Relaxed structures: TiPd7

In TiPd7, one Pd atom in 28 (next to 12 Pd) was replaced by Ni, Cd or Au. All runs used one cell of 32 atoms, in which the atoms and the lattice relaxed.

TiPd7 (C2/m), relaxed in r2SCAN:
{"group": "C2/m", "cell": {"a": 5.518, "b": 5.517, "c": 8.28, "beta": 109.45}, "sites": [["Pd", "2b", 0, 0.5, 0], ["Pd", "4i", 0.2489, 0.5, 0.4979], ["Pd", "8j", 0.1294, 0.25, 0.7585], ["Ti", "2a", 0, 0, 0]]}

TiPd7 (started in C2/m), relaxed in PBEsol (doubtful: it relaxed to a cell whose proportions differ from the given one's by over 8%):
{"group": "I4/mmm", "cell": {"a": 3.871, "c": 15.499}, "sites": [["Pd", "2b", 0, 0, 0.5], ["Pd", "4e", 0, 0, 0.2512], ["Pd", "8g", 0, 0.5, 0.1213], ["Ti", "2a", 0, 0, 0]]}

TiPd7 (C2/m), relaxed in r2SCAN+rVV10:
{"group": "C2/m", "cell": {"a": 5.496, "b": 5.495, "c": 8.24, "beta": 109.47}, "sites": [["Pd", "2b", 0, 0.5, 0], ["Pd", "4i", 0.2489, 0.5, 0.4979], ["Pd", "8j", 0.1291, 0.25, 0.758], ["Ti", "2a", 0, 0, 0]]}

TiPd7 (C2/m), relaxed in HSE06:
{"group": "C2/m", "cell": {"a": 5.526, "b": 5.524, "c": 8.257, "beta": 109.54}, "sites": [["Pd", "2b", 0, 0.5, 0], ["Pd", "4i", 0.2495, 0.5, 0.499], ["Pd", "8j", 0.1305, 0.25, 0.7605], ["Ti", "2a", 0, 0, 0]]}

Ni substituting for Pd (next to 12 Pd) in TiPd7 (C2/m), 1 in 28, spin-polarized, relaxed in r2SCAN:
32
Lattice="-7.7948 0.0002 0.0003 -0.0002 7.7948 -0.0003 1.949 1.949 -7.7757" pbc="T T T"
Ti -5.846 1.949 -7.761
Pd 0.001 7.796 -7.773
Pd -3.892 1.949 -5.887
Pd -0.005 1.95 -5.885
Pd -5.846 3.903 -5.887
Pd -1.948 3.913 -5.888
Pd -3.882 5.847 -5.888
Pd -0.017 5.846 -5.883
Pd -5.845 7.79 -5.885
Pd -1.949 7.778 -5.883
Pd -5.845 1.95 -3.868
Pd -1.95 1.949 -3.871
Pd -3.858 3.937 -3.904
Pd -0.039 3.936 -3.903
Pd -5.846 5.845 -3.871
Ni -1.95 5.845 -3.875
Pd -3.859 7.756 -3.903
Pd -0.037 7.758 -3.903
Pd -3.896 1.948 -1.889
Pd -0.001 1.948 -1.892
Pd -5.847 3.899 -1.889
Pd -1.948 3.909 -1.89
Pd -3.886 5.847 -1.89
Pd -0.01 5.847 -1.891
Pd -5.847 7.794 -1.892
Pd -1.948 7.785 -1.891
Ti -3.898 0.001 -0.001
Pd -5.849 1.946 -0.003
Pd -1.946 1.948 -0.003
Ti -3.898 3.897 -0.008
Ti 0 3.897 -0.001
Pd -5.847 5.849 -0.003

Ni substituting for Pd (next to 12 Pd) in TiPd7 (C2/m), 1 in 28, spin-polarized, relaxed in PBEsol (doubtful: it relaxed to a cell whose proportions differ from the given one's by over 8%):
32
Lattice="-7.7239 -0.0002 -0.0002 0.0002 7.7239 0.0002 1.9308 1.9308 -7.7256" pbc="T T T"
Ti -5.793 1.931 -7.72
Pd -0.002 7.722 -7.723
Pd -3.856 1.93 -5.846
Pd -0.007 1.931 -5.844
Pd -5.794 3.868 -5.846
Pd -1.931 3.881 -5.835
Pd -3.843 5.793 -5.835
Pd -0.02 5.792 -5.833
Pd -5.793 7.717 -5.844
Pd -1.932 7.704 -5.833
Pd -3.833 3.891 -3.881
Pd -0.029 3.891 -3.88
Pd -3.833 7.695 -3.88
Pd -0.028 7.696 -3.879
Pd -5.793 1.931 -3.847
Pd -1.931 1.93 -3.846
Pd -5.793 5.792 -3.846
Ni -1.931 5.793 -3.826
Pd -3.86 1.93 -1.884
Pd -0.002 1.931 -1.882
Pd -5.794 3.864 -1.884
Pd -1.93 3.876 -1.894
Pd -3.847 5.794 -1.894
Pd -0.014 5.794 -1.891
Pd -5.793 7.722 -1.882
Pd -1.93 7.71 -1.891
Ti -3.862 0 0.001
Pd -5.792 1.932 -0.001
Pd -1.932 1.933 -0.004
Ti -3.862 3.862 -0.006
Ti 0 3.862 0.001
Pd -5.791 5.791 -0.004

Ni substituting for Pd (next to 12 Pd) in TiPd7 (C2/m), 1 in 28, spin-polarized, relaxed in r2SCAN+rVV10:
32
Lattice="-7.7629 0.0001 0.0001 -0.0001 7.7629 -0.0001 1.9408 1.9408 -7.738" pbc="T T T"
Ti -5.822 1.941 -7.724
Pd 0.001 7.764 -7.735
Pd -3.876 1.94 -5.855
Pd -0.005 1.941 -5.853
Pd -5.823 3.887 -5.855
Pd -1.94 3.897 -5.855
Pd -3.866 5.823 -5.855
Pd -0.017 5.822 -5.85
Pd -1.941 7.746 -5.85
Pd -5.822 7.758 -5.853
Pd -5.821 1.942 -3.851
Pd -1.942 1.941 -3.852
Pd -3.844 3.919 -3.885
Pd -0.037 3.918 -3.884
Pd -5.822 5.821 -3.852
Ni -1.942 5.821 -3.855
Pd -3.845 7.726 -3.884
Pd -0.035 7.728 -3.884
Pd -3.88 1.94 -1.883
Pd -0.001 1.94 -1.886
Pd -5.823 3.883 -1.883
Pd -1.94 3.893 -1.885
Pd -3.87 5.823 -1.885
Pd -0.011 5.823 -1.886
Pd -5.823 7.762 -1.886
Pd -1.94 7.752 -1.886
Ti -3.881 0 0
Pd -5.824 1.939 -0.003
Pd -1.939 1.94 -0.003
Ti -3.882 3.881 -0.008
Ti 0 3.881 -0.001
Pd -5.823 5.824 -0.003

Cd substituting for Pd (next to 12 Pd) in TiPd7 (C2/m), 1 in 28, relaxed in r2SCAN:
32
Lattice="-7.8473 0.0003 0.0005 -0.0003 7.8473 -0.0005 1.9623 1.9623 -7.7827" pbc="T T T"
Ti -5.884 1.964 -7.763
Pd 0.002 3.924 -7.776
Ti -1.962 5.885 -7.774
Pd -3.924 7.85 -7.776
Pd -3.925 1.962 -5.905
Pd 0.002 1.959 -5.911
Pd -5.885 3.923 -5.905
Pd -1.962 3.91 -5.908
Pd -3.937 5.886 -5.908
Pd 0.013 5.89 -5.912
Pd -5.889 7.849 -5.911
Pd -1.958 7.861 -5.912
Pd -5.886 1.962 -3.867
Pd -1.962 1.961 -3.875
Pd -3.941 3.906 -3.906
Pd 0.018 3.906 -3.909
Pd -5.886 5.886 -3.875
Cd -1.962 5.886 -3.868
Pd -3.942 7.866 -3.909
Pd 0.019 7.867 -3.911
Pd -3.929 1.962 -1.874
Pd 0.005 1.961 -1.878
Pd -5.886 3.919 -1.874
Pd -1.962 3.898 -1.872
Pd -3.949 5.886 -1.872
Pd 0.025 5.887 -1.875
Pd -5.886 7.853 -1.878
Pd -1.96 7.873 -1.875
Pd -5.887 1.96 0.001
Ti 0 3.922 -0.013
Pd -1.961 5.886 -0.021
Ti -3.925 7.848 -0.013

Cd substituting for Pd (next to 12 Pd) in TiPd7 (C2/m), 1 in 28, relaxed in PBEsol (doubtful: it relaxed to a cell whose proportions differ from the given one's by over 8%):
32
Lattice="-7.7824 0.0001 -0.0001 -0.0001 7.7824 0.0001 1.9455 1.9455 -7.7301" pbc="T T T"
Ti -5.837 1.946 -7.715
Pd 0.002 3.889 -7.723
Ti -1.946 5.837 -7.722
Pd -3.893 7.785 -7.723
Pd -3.894 1.945 -5.855
Pd 0.002 1.942 -5.86
Pd -5.837 3.888 -5.855
Pd -1.946 3.875 -5.861
Pd -3.908 5.836 -5.861
Pd 0.015 5.84 -5.865
Pd -5.841 7.785 -5.86
Pd -1.943 7.798 -5.865
Pd -3.91 3.872 -3.88
Pd 0.019 3.872 -3.883
Pd -3.91 7.802 -3.883
Pd 0.019 7.802 -3.884
Pd -5.837 1.945 -3.84
Pd -1.945 1.945 -3.848
Pd -5.837 5.837 -3.848
Cd -1.946 5.837 -3.844
Pd -3.896 1.946 -1.87
Pd 0.006 1.945 -1.875
Pd -5.837 3.886 -1.87
Pd -1.946 3.866 -1.867
Pd -3.917 5.837 -1.867
Pd 0.026 5.838 -1.871
Pd -5.837 7.788 -1.875
Pd -1.944 7.809 -1.871
Pd -5.839 1.943 0.001
Ti 0 3.891 -0.009
Pd -1.944 5.839 -0.02
Ti -3.891 7.782 -0.009

Cd substituting for Pd (next to 12 Pd) in TiPd7 (C2/m), 1 in 28, relaxed in r2SCAN+rVV10:
32
Lattice="-7.8143 0.0001 0.0004 -0.0001 7.8143 -0.0004 1.9539 1.9539 -7.7454" pbc="T T T"
Ti -5.859 1.955 -7.727
Pd 0.002 3.907 -7.739
Ti -1.954 5.86 -7.737
Pd -3.908 7.816 -7.739
Pd -3.909 1.954 -5.873
Pd 0.002 1.951 -5.878
Pd -5.861 3.906 -5.873
Pd -1.954 3.893 -5.876
Pd -3.921 5.861 -5.876
Pd 0.014 5.864 -5.88
Pd -5.864 7.816 -5.878
Pd -1.95 7.828 -5.88
Pd -1.953 1.953 -3.856
Pd -3.924 3.89 -3.887
Pd 0.018 3.89 -3.89
Pd -5.861 5.861 -3.856
Cd -1.953 5.861 -3.85
Pd -3.924 7.832 -3.89
Pd 0.018 7.833 -3.891
Pd -5.861 1.953 -3.849
Pd -3.912 1.954 -1.869
Pd 0.005 1.953 -1.873
Pd -5.861 3.902 -1.869
Pd -1.953 3.883 -1.867
Pd -3.932 5.861 -1.867
Pd 0.025 5.862 -1.87
Pd -5.861 7.82 -1.873
Pd -1.952 7.839 -1.87
Pd -5.862 1.952 0.001
Ti 0 3.906 -0.012
Pd -1.953 5.862 -0.02
Ti -3.908 7.815 -0.012

Au substituting for Pd (next to 12 Pd) in TiPd7 (C2/m), 1 in 28, relaxed in r2SCAN:
32
Lattice="-7.8216 0.0003 0.0004 -0.0003 7.8216 -0.0004 1.9557 1.9557 -7.8132" pbc="T T T"
Ti -5.865 1.957 -7.807
Ti -1.956 1.956 -7.809
Ti -5.865 5.866 -7.809
Pd -3.913 1.956 -5.932
Pd 0.002 1.955 -5.935
Pd -5.866 3.909 -5.932
Pd -1.955 3.902 -5.932
Pd -3.92 5.867 -5.932
Pd 0.009 5.867 -5.934
Pd -5.867 7.824 -5.935
Pd -1.955 7.831 -5.934
Pd -5.868 1.954 -3.89
Pd -1.955 1.954 -3.89
Pd -3.928 3.894 -3.922
Pd 0.018 3.893 -3.923
Pd -5.868 5.867 -3.89
Au -1.955 5.867 -3.886
Pd -3.929 7.84 -3.923
Pd 0.019 7.841 -3.925
Pd -3.914 1.956 -1.882
Pd 0.003 1.955 -1.881
Pd -5.866 3.908 -1.882
Pd -1.955 3.897 -1.88
Pd -3.925 5.867 -1.88
Pd 0.014 5.866 -1.879
Pd -5.866 7.825 -1.881
Pd -1.955 7.836 -1.879
Pd -5.866 1.956 0
Pd -1.956 1.957 -0.001
Ti -3.912 3.91 -0.003
Pd -5.865 5.866 -0.001
Pd -1.957 5.865 -0.007

Au substituting for Pd (next to 12 Pd) in TiPd7 (C2/m), 1 in 28, relaxed in PBEsol (doubtful: it relaxed to a cell whose proportions differ from the given one's by over 8%):
32
Lattice="-7.7579 0.0001 -0.0003 -0.0001 7.7579 0.0003 1.9391 1.9391 -7.7549" pbc="T T T"
Ti -5.819 1.94 -7.75
Ti -1.94 1.939 -7.753
Ti 1.939 5.818 -7.752
Pd -3.882 1.939 -5.877
Pd 0.002 1.938 -5.88
Pd -5.819 3.876 -5.877
Pd -1.94 3.868 -5.88
Pd -3.89 5.818 -5.88
Pd 0.009 5.818 -5.881
Pd -5.82 7.76 -5.88
Pd -1.94 7.767 -5.881
Pd -5.82 1.938 -3.86
Pd -1.939 1.938 -3.86
Pd -3.895 3.863 -3.894
Pd 0.016 3.863 -3.895
Pd -5.82 5.819 -3.86
Au -1.939 5.819 -3.859
Pd -3.895 7.774 -3.895
Pd 0.016 7.774 -3.895
Pd -3.882 1.94 -1.878
Pd 0.003 1.94 -1.878
Pd -5.818 3.876 -1.878
Pd -1.939 3.866 -1.875
Pd -3.892 5.819 -1.875
Pd 0.014 5.819 -1.874
Pd -5.818 7.761 -1.878
Pd -1.939 7.772 -1.874
Pd -5.819 1.939 0
Pd -1.939 1.94 0
Ti -3.879 3.879 -0.001
Pd -5.818 5.819 0
Pd -1.94 5.818 -0.007

Au substituting for Pd (next to 12 Pd) in TiPd7 (C2/m), 1 in 28, relaxed in r2SCAN+rVV10:
32
Lattice="-7.7894 0.0002 0.0003 -0.0002 7.7894 -0.0003 1.9476 1.9476 -7.7732" pbc="T T T"
Ti -5.841 1.948 -7.768
Ti -1.948 1.948 -7.77
Ti -5.841 5.842 -7.77
Pd -3.897 1.948 -5.897
Pd 0.002 1.947 -5.9
Pd -5.842 3.893 -5.897
Pd -1.947 3.885 -5.898
Pd -3.904 5.842 -5.898
Pd 0.009 5.843 -5.9
Pd -5.843 7.792 -5.9
Pd -1.947 7.799 -5.9
Pd -5.843 1.946 -3.87
Pd -1.947 1.946 -3.87
Pd -3.911 3.878 -3.902
Pd 0.017 3.878 -3.903
Pd -5.843 5.843 -3.87
Au -1.947 5.843 -3.867
Pd -3.912 7.807 -3.903
Pd 0.018 7.807 -3.904
Pd -3.898 1.948 -1.876
Pd 0.003 1.947 -1.876
Pd -5.842 3.892 -1.876
Pd -1.947 3.881 -1.875
Pd -3.909 5.842 -1.875
Pd 0.014 5.842 -1.873
Pd -5.842 7.793 -1.876
Pd -1.947 7.803 -1.873
Pd -5.842 1.948 0
Pd -1.948 1.948 -0.001
Ti -3.895 3.894 -0.002
Pd -5.841 5.842 -0.001
Pd -1.949 5.841 -0.007

Au substituting for Pd (next to 12 Pd) in TiPd7 (C2/m), 1 in 28, relaxed in HSE06:
32
Lattice="-7.8361 -0.0005 0.0009 0.0005 7.8361 -0.0009 1.9601 1.9601 -7.7779" pbc="T T T"
Ti -5.873 1.962 -7.768
Ti -1.96 1.962 -7.775
Ti -5.874 5.875 -7.775
Pd -3.918 1.96 -5.921
Pd 0.002 1.96 -5.926
Pd -5.875 3.918 -5.921
Pd -1.957 3.912 -5.915
Pd -3.924 5.878 -5.915
Pd 0.009 5.879 -5.919
Pd -5.876 7.838 -5.926
Pd -1.956 7.844 -5.919
Pd -5.879 1.957 -3.88
Pd -1.958 1.957 -3.881
Pd -3.937 3.898 -3.896
Pd 0.022 3.899 -3.898
Pd -5.878 5.878 -3.881
Au -1.957 5.878 -3.871
Pd -3.937 7.857 -3.898
Pd 0.022 7.858 -3.9
Pd -3.921 1.959 -1.859
Pd 0.002 1.959 -1.857
Pd -5.877 3.915 -1.859
Pd -1.959 3.904 -1.861
Pd -3.931 5.877 -1.861
Pd 0.013 5.877 -1.858
Pd -5.877 7.837 -1.857
Pd -1.959 7.848 -1.858
Pd -5.874 1.962 0
Pd -1.962 1.963 -0.002
Ti -3.92 3.916 -0.001
Pd -5.873 5.874 -0.002
Pd -1.962 5.873 -0.009
